La2RhAu (Amm2)

This crystal was built from La2PtAu (Amm2) by replacing Pt by Rh.

Our DFT code relaxed the cell in r2SCAN, with our DFT code's soft PAW datasets, plane waves to 500 eV, Gaussian smearing of 0.1 eV. A copy was also relaxed with PBEsol (our DFT code).

Computing times, on virtual CPUs of a shared AMD EPYC server
Method | k-points | One run
r2SCAN (our DFT code) | 8×9×9 | 92 s on 1 CPU
PBEsol (our DFT code) | 8×9×9 | 61 s on 1 CPU
revTPSS (VASP) | 8×9×9 | not given
HSE06 (our DFT code) | 7×7×7 | 77 s on 4 CPUs
One run is the wall time to compute the 4-atom cell from scratch, at fixed geometry with those k-points, plus any analysis of its bands, orbitals and charges, which differs between methods.

The plasma energy is the unscreened one, from the bands' slopes on the Fermi surface, which was sampled on a fine grid of its own, and not on the k-mesh. It is not the plasmon's energy, which is shifted by transitions between bands. Among metals that have been measured, Drude fits to optical data mostly come within 10% of such values for simple and noble metals. They are up to about 40% lower for transition metals and their compounds, and lower still for strongly correlated ones. The mean over directions is a root mean square. Spin-orbit coupling can matter with Au: in tests on metals with 5d elements, it lowered the plasma energy by 5% typically and 17% at most. The product ρλ of resistivity and mean free path follows from the Fermi surface alone, which was sampled on a fine grid of its own, and not on the k-mesh. It assumes one mean free path λ for all electrons, and gives neither ρ nor λ by itself. The smaller it is, the less resistivity a thin film's or wire's surfaces add. As a guide to real films it is rough: among metals that have been measured, fits to resistivity against thickness match it for some, and are larger for most, at times tenfold. The mean over directions is a harmonic one. Spin-orbit coupling can matter with Au: in tests on W and Pt, it raised ρλ by 10 to 25%.

data_La2RhAu
_symmetry_space_group_name_H-M 'Amm2'
_symmetry_Int_Tables_number 38
_cell_length_a 4.614
_cell_length_b 4.132
_cell_length_c 10.8
_cell_angle_alpha 90
_cell_angle_beta 90
_cell_angle_gamma 90
loop_
_atom_site_label
_atom_site_fract_x
_atom_site_fract_y
_atom_site_fract_z
La1 0 0 0.9832
La2 0.5 0 0.2688
Rh1 0 0 0.7411
Au1 0.5 0 0.5548

At 0 K, PBEsol in the program VASP finds no imaginary vibration at the zone centre, though the machine-learned potential PET-MAD-S 1.6 finds a vibration that is very soft or unstable.

Property | Method and value
Formation energy (eV/atom) | r2SCAN gives −0.845, PBEsol gives −0.731
Volume per atom (Å³) | r2SCAN gives 25.73, PBEsol gives 24.64
Drude plasma energy (mean over directions), in eV | r2SCAN gives 4.10, PBEsol gives 4.14
Resistivity times mean free path, ρλ (mean over directions), in 10⁻¹⁶ Ω m² | r2SCAN gives 16.0, PBEsol gives 15.4

It has no band gap in r2SCAN. It has none in HSE06 either. WC in the program GPAW has no result, as it didn't converge within the allowed steps.